Relaxed structures: In5Ga3P6Sb2

One point defect at a time was put into In5Ga3P6Sb2: In vacancy (next to 4 P); Sb vacancy; Cu interstitial. The perfect cell has 32 atoms. Its lattice was held, and the atoms relaxed.

In5Ga3P6Sb2 (Fmm2), relaxed in PBEsol (VASP):
{"group": "Fmm2", "cell": {"a": 8.275, "b": 16.648, "c": 11.77}, "sites": [["Ga", "4a", 0, 0, 0.1376], ["Ga", "8c", 0, 0.241, 0.6295], ["In", "4a", 0, 0, 0.6268], ["In", "16e", 0.2339, 0.1276, 0.3683], ["P", "8b", 0.25, 0.25, 0.2377], ["P", "8c", 0, 0.128, 0.5074], ["P", "8d", 0.2379, 0, 0.2481], ["Sb", "8c", 0, 0.1277, 0.0085]]}

A neutral In vacancy (next to 4 P) in In5Ga3P6Sb2 (Fmm2), 32-atom cell, spin-polarized, relaxed in PBEsol (VASP):
{"group": "Amm2", "cell": {"a": 8.275, "b": 16.648, "c": 11.77}, "sites": [["Ga", "2a", 0, 0, 0.1504], ["Ga", "2b", 0.5, 0, 0.6378], ["Ga", "4d", 0, 0.2409, 0.6292], ["Ga", "4e", 0.5, 0.2348, 0.1255], ["In", "2a", 0, 0, 0.6274], ["In", "8f", 0.2339, 0.1215, 0.362], ["In", "8f", 0.2794, 0.1283, 0.8733], ["P", "4c", 0.2583, 0, 0.2323], ["P", "4c", 0.2621, 0, 0.7505], ["P", "4d", 0, 0.1275, 0.5046], ["P", "4e", 0.5, 0.1125, 0.0232], ["P", "8f", 0.2514, 0.2497, 0.2386], ["Sb", "4d", 0, 0.1254, 0.0091], ["Sb", "4e", 0.5, 0.1291, 0.5066]]}

A neutral Sb vacancy in In5Ga3P6Sb2 (Fmm2), 32-atom cell, spin-polarized, relaxed in PBEsol (VASP):
31
Lattice="-8.2751 0 0 0 -8.3242 -5.8852 0 -8.3242 5.8852" pbc="T T T"
In -6.116 -10.439 -4.295
In -2.159 -10.439 -4.295
In -6.054 -6.176 -4.325
In -2.222 -6.176 -4.325
P -6.184 -12.541 -2.857
P -2.091 -12.541 -2.857
P -6.137 -8.279 -2.857
P -2.138 -8.279 -2.857
P -6.193 -4.207 -2.694
P -2.083 -4.207 -2.694
Ga -4.138 -8.605 -1.734
Ga -4.138 -12.629 -1.572
Ga 0 -12.38 -1.581
Ga 0 -4.364 -1.433
Ga -4.138 -4.024 -1.404
In 0 -8.284 -1.335
Sb 0 -2.043 -0.155
P -4.138 -14.519 -0.095
Sb 0 -14.515 -0.077
P 0 -10.513 -0.056
Sb -4.138 -10.515 0.005
P -4.138 -2.12 -0.005
P 0 -6.17 0.069
In -5.88 -6.148 1.229
In -2.395 -6.148 1.229
In -6.363 -10.45 1.64
In -1.912 -10.45 1.64
P -6.258 -8.226 2.874
P -2.017 -8.226 2.874
Ga 0 -8.213 4.141
In -4.138 -8.349 4.36

A neutral Cu interstitial in In5Ga3P6Sb2 (Fmm2), 32-atom cell, relaxed in PBEsol (VASP):
{"group": "Amm2", "cell": {"a": 8.275, "b": 16.648, "c": 11.77}, "sites": [["Cu", "2a", 0, 0, 0.8514], ["Ga", "2a", 0, 0, 0.1405], ["Ga", "2b", 0.5, 0, 0.642], ["Ga", "4d", 0, 0.2393, 0.6326], ["Ga", "4e", 0.5, 0.2413, 0.1295], ["In", "2a", 0, 0, 0.6181], ["In", "2b", 0.5, 0, 0.1284], ["In", "8f", 0.2357, 0.1278, 0.3684], ["In", "8f", 0.268, 0.1295, 0.8693], ["P", "4c", 0.2387, 0, 0.2493], ["P", "4c", 0.2559, 0, 0.7511], ["P", "4d", 0, 0.1294, 0.5055], ["P", "4e", 0.5, 0.1276, 0.0088], ["P", "8f", 0.2503, 0.2497, 0.2376], ["Sb", "4d", 0, 0.128, 0.0105], ["Sb", "4e", 0.5, 0.127, 0.5099]]}
